Trigonal Ca3ZrTi2O9 from first principles

Ca3ZrTi2O9 was modelled from Ba3ZrTi2O9 (P-3m1; itself made from BaTiO3 by substitution) by replacing Ba by Ca.

Method
The geometry is from PBEsol (VASP, 520 eV cutoff) under symmetry constraints. Single-point runs followed with G0W0@HSE06 (VASP). Values from the machine-learned potential SevenNet-l3i5 follow a separate relaxation.

Computing times, on virtual CPUs of a shared AMD EPYC server
Method | k-points | One run
PBEsol (VASP) | 5×5×4 | not given
r2SCAN (VASP) | 5×5×4 | not given
TASK (GPAW) | 5×5×4 | 5.7 min on 6 CPUs
DD-RSH-CAM (VASP) | 3×3×2 | not given
HSE06 (VASP) | 3×3×3 | not given
G0W0@HSE06 (VASP) | 2×2×2 | not given
evGW0@r2SCAN (VASP) | 2×2×2 | not given
SevenNet-l3i5 | n/a | under 1 s on 1 CPU
One run is the wall time to compute the 15-atom cell from scratch, at fixed geometry with those k-points, plus any analysis of its bands, orbitals and charges, which differs between methods. One run of DD-RSH-CAM (VASP) leaves out the run for its permittivity. Semilocal runs correct the energies, forces and stresses of HSE06 (VASP) for a coarse k-mesh, and a single run's time leaves them out.

A machine-learned potential finds that this structure, once disturbed, distorts and gains at least 64 meV per atom. The G0W0@HSE06 gap is rough, as its basis and k-mesh aren't fully converged.

Structure
{"space_group": "P-3m1 (No. 164)", "abc_angstrom": [5.523, 5.523, 6.961], "angles": [90, 90, 120], "sites": [["O", "6i", 0.3357, 0.1678, 0.1825], ["O", "3f", 0, 0.5, 0.5], ["Ti", "2d", 0.6667, 0.3333, 0.3289], ["Zr", "1a", 0, 0, 0], ["Ca", "2d", 0.3333, 0.6667, 0.2265], ["Ca", "1b", 0, 0, 0.5]]}

Stability
At 0 K, PBEsol finds it unstable, with imaginary vibration at the zone centre (down to 192i cm⁻¹).

Properties
Band gap (eV): PBEsol gives 2.26, G0W0@HSE06 gives 4.44
Formation energy (eV/atom): PBEsol gives −3.220, SevenNet-l3i5 gives −3.077
Volume per atom (Å³): PBEsol gives 12.26, SevenNet-l3i5 gives 12.78
Harmonic-mean electron mass (m_e): PBEsol gives 0.603

In PBEsol the gap is indirect; the valence edge is mainly O p; the conduction edge is mainly Ti d. The self-consistent evGW0@r2SCAN in the program VASP gives a band gap of 4.46 eV.